Crystal record: Pt2NiAl3 (Ibam)

This crystal was derived from Pt2NiAl3 (P-4m2; itself made from PtAl2 by substitution) by rearranging the Al and Ni atoms into a pattern of space group Ibam.

The geometry is from r2SCAN (VASP, 450 eV cutoff) under symmetry constraints. Single-point runs followed with the hybrid HSE06 (VASP). Values from PBEsol (VASP) and the machine-learned potential SevenNet-l3i5 follow a separate relaxation.

Computing times, on virtual CPUs of a shared Intel Xeon server
Method | k-points | One run
r2SCAN (VASP) | 6×6×6 | 4 min on 8 CPUs
PBEsol (VASP) | 6×6×6 | 2.7 min on 2 CPUs
TM (VASP) | 6×6×6 | 13 min on 2 CPUs
LAK (VASP) | 6×6×6 | 5 min on 16 CPUs
HSE06 (VASP) | 6×6×6 | 49 min on 16 CPUs
SevenNet-l3i5 | n/a | 1.1 s on 1 CPU
One run is the wall time to compute the 12-atom cell from scratch, at fixed geometry with those k-points, plus any analysis of its bands, orbitals and charges, which differs between methods. HSE06 (VASP) takes its exact exchange from every second k-point along each axis.

The properties listed below are for a state with no moment on Ni. Optical values are for the mean permittivity over polarisations, from direct transitions, broadened by 0.1 eV or more, and lack excitons, local fields and phonons. They have a k-mesh of their own (8×8×8), which can leave them a few per cent off. Free electrons have Gaussian fillings of 0.2 eV here, and an assumed damping of 0.1 eV. In tests on known metals, the reflectance of orange or red light was typically 5 points off, but up to 30 in coloured ones such as copper and gold. In tests on known crystals, the index and extinction at 193 nm were typically 0.1 off, and at times 0.6. HSE06 tends to make a metal's bands too wide and its moments too large, so a GGA is often nearer to measurement. The density of states is a broadened average over interpolated bands, and can be 20% or more from the value at the Fermi level itself.

Property | Method and value
Formation energy (eV/atom) | r2SCAN gives −0.708, PBEsol gives −0.620, SevenNet-l3i5 gives −0.619
Volume per atom (Å³) | r2SCAN gives 16.42, PBEsol gives 16.33, SevenNet-l3i5 gives 17.15
Reflectance at 589 nm (%) | r2SCAN gives 65.1, PBEsol gives 65.3
Refractive index at 589 nm | r2SCAN gives 2.68, PBEsol gives 2.64
Extinction coefficient at 193 nm | r2SCAN gives 1.95, PBEsol gives 1.82
Density of states within 0.4 eV of E_F (states/eV per atom) | r2SCAN gives 0.48, HSE06 gives 0.34, PBEsol gives 0.51

It has no band gap in r2SCAN, and the states at the Fermi level are mainly Ni d and Pt d. It has none in HSE06 either.

At 0 K, SevenNet-l3i5 finds it unstable against strain. In r2SCAN another ordering, of space group P-4m2, lies 11 meV/atom lower.

Orthorhombic, Ibam (No. 72), with a = 5.774 Å, b = 11.494 Å, c = 5.939 Å
Al 8g (0, 0.2509, 1/4), 4a (0, 0, 1/4)
Ni 4b (0, 1/2, 1/4)
Pt 8j (0.249, 0.1242, 0)